Relaxed structures: SrPbLa4O8

In SrPbLa4O8, every La atom was replaced by Sc, Y, Nd or Bi. Each began in the structure of SrPbLa4O8, and the atoms and the lattice relaxed within its symmetry.

SrPbY4O8 (Amm2), held on the lattice of SrPbLa4O8, relaxed in PBE:
{"group": "Amm2", "cell": {"a": 11.689, "b": 3.609, "c": 11.95}, "sites": [["O", "2a", 0, 0, 0.5487], ["O", "2b", 0.5, 0, 0.4459], ["O", "4c", 0.1415, 0, 0.2592], ["O", "4c", 0.2451, 0, 0.0046], ["O", "4c", 0.3339, 0, 0.7535], ["Pb", "2b", 0.5, 0, 0.0709], ["Sr", "2a", 0, 0, 0.9062], ["Y", "4c", 0.1755, 0, 0.6388], ["Y", "4c", 0.3083, 0, 0.3579]]}
